La4AgCoO8 (Cmmm)

The starting structure is that of LiLa4CoO8 (Cmmm), with Li replaced by Ag.

VASP relaxed the atoms and the lattice in PBE+U, with PBE PAW potentials (O, Co, Ag, La), a 520 eV cutoff, Gaussian smearing of 0.05 eV, U = 3.32 eV on Co d and 4×3×3 k-points along the computed cell's own vectors. r2SCAN was run once at that geometry, with no U, from the same starting spins. The spins are collinear and spin–orbit coupling is left out, so no moment has an orbital part. An atom's moment is the part within a sphere round it, so the atoms' moments needn't add up to the cell's. In a test, such moments on V to Ni lay typically 0.2 to 0.4 μB from measured ordered moments. In a test, a search of spin orders like the one below ended with antiparallel spins for three in four known antiferromagnets, and with parallel ones for seven in eight ferromagnets.

Computing times, on virtual CPUs of a shared server
Method | k-points | Work | Runs | Total CPU time
PBE+U (VASP) | 4×3×3 | 1 cell of 28 atoms, relaxed | 16 | 21 h
r2SCAN (VASP) | 4×3×3 | 1 cell of 28 atoms, fixed geometry | 1 | 1.9 h
A total includes any relaxation, mostly from another method's geometry, and further runs for band edges, spin states, other properties or references, whose cells and meshes can differ.

A machine-learned potential finds that the relaxed structure, once disturbed, distorts and gains about 64 meV per atom or more. The PBE+U formation energy is against the pure elements, each relaxed by the same method but with no U on Co. It includes the fitted corrections of Wang et al. (2021) that the Materials Project uses: −0.687 eV for each O and −1.638 eV for each Co. In a test on known compounds, such values lay typically 0.05 eV per atom from measured enthalpies, and over 0.18 in one case of ten. It doesn't show whether the crystal is stable against other compounds.

The crystal is orthorhombic (Cmmm). Its 28-atom cell in extended XYZ format, in Å:
28
Lattice="2.8157 -6.4184 0 5.6314 0 -5.673 5.6314 0 5.673" pbc="T T T"
O 8.447 -2.462 -2.836
O 5.631 -3.956 2.836
O 2.816 -4.038 0
O 5.631 -2.38 0
O 4.309 0 1.314
O 1.322 0 1.314
O 6.953 0 -1.314
O 9.941 0 -1.314
O 8.447 -2.462 2.836
O 5.631 -3.956 -2.836
O 8.447 -4.038 0
O 11.263 -2.38 0
O 9.941 0 1.314
O 6.953 0 1.314
O 1.322 0 -1.314
O 4.309 0 -1.314
Co 0 0 0
Co 5.631 0 0
Ag 2.816 0 2.836
Ag 2.816 0 -2.836
La 5.631 -4.63 0
La 2.816 -1.788 0
La 5.631 -1.756 2.836
La 8.447 -4.662 -2.836
La 11.263 -4.63 0
La 8.447 -1.788 0
La 5.631 -1.756 -2.836
La 8.447 -4.662 2.836

Spin moments in μB, in the same order of atoms:
PBE+U: 0.00 0.00 0.04 −0.04 0.00 0.00 0.00 0.00 0.00 0.00 −0.04 0.04 0.00 0.00 0.00 0.00 2.15 −2.15 0.00 0.00 −0.01 0.01 0.00 0.00 0.01 −0.01 0.00 0.00
r2SCAN: 0.00 0.00 0.05 −0.05 −0.01 0.01 −0.01 0.01 0.00 0.00 −0.05 0.05 0.01 −0.01 0.01 −0.01 1.98 −1.98 0.00 0.00 −0.01 0.01 0.00 0.00 0.01 −0.01 0.00 0.00

Net spin moment of the 28-atom cell: PBE+U gives 0.00 μB, r2SCAN gives 0.00 μB
Formation energy: PBE+U gives −2.861 eV/atom
Volume: PBE+U gives 14.65 Å³ per atom

In PBE+U the state given has antiparallel spins that cancel, and a gap at the computed k-points. Its spins started with sizes of 0.6 μB on Co. The cell was doubled to hold this order. The crystal was first relaxed from a start with parallel spins, and two other patterns of signs were then tried at that geometry. The lower lay 31 meV per atom of Co below the first state, so it was relaxed in its turn and is the one given. The first had parallel spins, with a net moment of 4.00 μB for this cell. An order that wasn't tried may lie lower. The relaxation kept the symmetry of the atoms and their starting spins. Any distortions of under 0.02 Å were then averaged out.